Relaxed structures: Mg5Rh2Pt

One point defect at a time was put into Mg5Rh2Pt: Mg vacancy (13-fold site); Rh-on-Pt antisite. The perfect cell has 32 atoms. Its lattice was held, and the atoms relaxed.

A neutral Mg vacancy (13-fold site) in Mg5Rh2Pt (Pbam), 32-atom cell, relaxed in r2SCAN:
31
Lattice="-5.5067 0 4.3673 5.5067 0 4.3673 0 10.7808 0" pbc="T T T"
Mg 1.77 1.191 2.184
Rh -0.955 1.469 2.184
Rh 1.909 3.91 2.184
Mg -0.864 4.248 2.184
Rh -1.827 6.794 2.184
Rh 0.804 9.433 2.184
Mg -1.903 9.561 2.184
Mg 2.028 8.137 4.168
Mg -4.869 2.903 4.349
Mg 2.833 5.377 4.32
Pt 0.117 5.465 4.287
Mg -0.69 7.934 4.309
Mg -0.062 0.015 4.373
Mg 5.444 0.015 4.362
Mg -2.128 2.496 4.369
Mg 3.379 2.496 4.365
Mg 0.638 2.903 4.385
Mg -2.674 5.377 4.414
Pt -5.39 5.465 4.447
Mg 4.816 7.934 4.426
Pt -2.826 10.726 4.371
Pt 2.68 10.726 4.364
Mg -3.479 8.137 4.567
Mg 1.768 1.148 6.551
Rh -0.923 1.511 6.551
Rh 1.955 3.897 6.551
Mg -0.85 4.298 6.551
Mg 1.01 6.563 6.551
Rh -1.74 6.9 6.551
Rh 0.873 9.277 6.551
Mg -1.815 9.628 6.551

A neutral Mg vacancy (13-fold site) in Mg5Rh2Pt (Pbam), 32-atom cell, relaxed in PBEsol:
31
Lattice="-5.4955 0 4.3401 5.4955 0 4.3401 0 10.7819 0" pbc="T T T"
Mg 1.736 1.211 2.17
Rh -1 1.445 2.17
Rh 1.906 3.939 2.17
Mg -0.862 4.208 2.17
Rh -1.735 6.763 2.17
Mg -1.921 9.53 2.17
Rh 0.79 9.467 2.17
Mg 2.034 8.096 4.081
Pt 0.16 5.492 4.225
Mg -0.095 0.029 4.349
Mg 5.4 0.029 4.331
Mg -2.161 2.489 4.343
Mg 3.335 2.489 4.337
Mg -4.89 2.912 4.316
Mg 2.868 5.373 4.298
Mg -0.665 7.96 4.291
Pt -2.859 10.709 4.343
Pt 2.637 10.709 4.338
Mg 0.606 2.912 4.364
Mg -2.627 5.373 4.382
Mg 4.83 7.96 4.389
Pt -5.335 5.492 4.455
Mg -3.461 8.096 4.599
Mg 1.734 1.148 6.51
Rh -0.955 1.524 6.51
Rh 1.955 3.899 6.51
Mg -0.827 4.314 6.51
Mg 1.063 6.567 6.51
Rh -1.681 6.896 6.51
Rh 0.865 9.28 6.51
Mg -1.813 9.64 6.51

A neutral Rh-on-Pt antisite in Mg5Rh2Pt (Pbam), 32-atom cell, relaxed in r2SCAN:
{"group": "C2/m", "cell": {"a": 11.013, "b": 8.735, "c": 10.781, "beta": 90.0}, "sites": [["Mg", "2a", 0, 0, 0], ["Mg", "2b", 0, 0.5, 0], ["Mg", "4i", 0.0581, 0.5, 0.7348], ["Mg", "4i", 0.0582, 0, 0.732], ["Mg", "4i", 0.1911, 0, 0.2355], ["Mg", "4i", 0.1924, 0.5, 0.2357], ["Mg", "4i", 0.2485, 0, 0.5004], ["Mg", "8j", 0.0854, 0.2484, 0.3931], ["Mg", "8j", 0.1634, 0.2496, 0.8917], ["Pt", "2d", 0, 0.5, 0.5], ["Pt", "4i", 0.2499, 0.5, 0.9998], ["Rh", "2c", 0, 0, 0.5], ["Rh", "8j", 0.0827, 0.2505, 0.1364], ["Rh", "8j", 0.1686, 0.2499, 0.6369]]}

A neutral Rh-on-Pt antisite in Mg5Rh2Pt (Pbam), 32-atom cell, relaxed in PBEsol:
{"group": "C2/m", "cell": {"a": 10.991, "b": 8.68, "c": 10.782, "beta": 90.0}, "sites": [["Mg", "2a", 0, 0, 0], ["Mg", "2b", 0, 0.5, 0], ["Mg", "4i", 0.0547, 0.5, 0.7356], ["Mg", "4i", 0.0549, 0, 0.7327], ["Mg", "4i", 0.1945, 0, 0.2364], ["Mg", "4i", 0.1956, 0.5, 0.2364], ["Mg", "4i", 0.2483, 0, 0.5006], ["Mg", "8j", 0.0867, 0.2483, 0.3927], ["Mg", "8j", 0.1619, 0.2497, 0.8912], ["Pt", "2d", 0, 0.5, 0.5], ["Pt", "4i", 0.2499, 0.5, 0.9998], ["Rh", "2c", 0, 0, 0.5], ["Rh", "8j", 0.085, 0.2504, 0.1358], ["Rh", "8j", 0.1667, 0.2504, 0.6365]]}
